Crystal record: MoRh2Al3 (P4/mmm)

MoRh2Al3 was built from RuRh2Al3 (P4/mmm) by replacing Ru by Mo.

How was it computed?
Structure relaxed by r2SCAN in the program VASP. Also run on that structure: HLE17 (VASP). Relaxed separately: PBEsol (VASP) and the machine-learned potential PET-OMat-S.

Computing times, on virtual CPUs of a shared AMD EPYC server
Method | k-points | One run
r2SCAN (VASP) | 13×13×5 | not given
r2SCAN (GPAW) | 13×13×5 | 2.8 min on 8 CPUs
PBEsol (VASP) | 13×13×5 | not given
HLE17 (VASP) | 13×13×5 | not given
PET-OMat-S | n/a | under 1 s on 1 CPU
One run is the wall time to compute the 6-atom cell from scratch, at fixed geometry with those k-points, plus any analysis of its bands, orbitals and charges, which differs between methods.

A machine-learned potential finds that this structure, once disturbed, distorts and gains at least 11 meV per atom. r2SCAN tends to overstate a metal's moments. HLE17 is the meta-GGA TPSS with its exchange raised by a quarter and its correlation halved, for band gaps. The density of states is a broadened average over interpolated bands, and can be 20% or more from the value at the Fermi level itself. The spins were started parallel, and another order may lie lower.

Where are the atoms?
The crystal is tetragonal (P4/mmm). Its primitive cell in POSCAR format:
MoRh2Al3
1.0
2.9555 0 0
0 2.9555 0
0 0 9.5038
Al Mo Rh
3 1 2
Direct
0.5 0.5 0.5
0.5 0.5 0.1851
0.5 0.5 0.8149
0 0 0
0 0 0.3419
0 0 0.6581

What is known of its stability?
At 0 K, PET-OMat-S finds it unstable, with imaginary vibration in a supercell of 24 atoms (down to 56i cm⁻¹).

What does the calculation predict?
Property | Method and value
Formation energy (eV/atom) | r2SCAN gives −0.787, PBEsol gives −0.717, PET-OMat-S gives −0.719
Spin moment per atom (μB) | r2SCAN gives 0.11, PBEsol gives 0.06, HLE17 gives 0.21
Volume per atom (Å³) | r2SCAN gives 13.84, PBEsol gives 13.73, PET-OMat-S gives 14.12
Bulk modulus (GPa) | PET-OMat-S gives 180
Density of states at E_F (states/eV per atom) | r2SCAN gives 0.52, PBEsol gives 0.66, HLE17 gives 0.49

It has no band gap in r2SCAN, and the states at the Fermi level are mainly Mo d and Rh d. RPA@PBEsol in the program VASP has no result, as its orbitals don't keep the cell's spin state.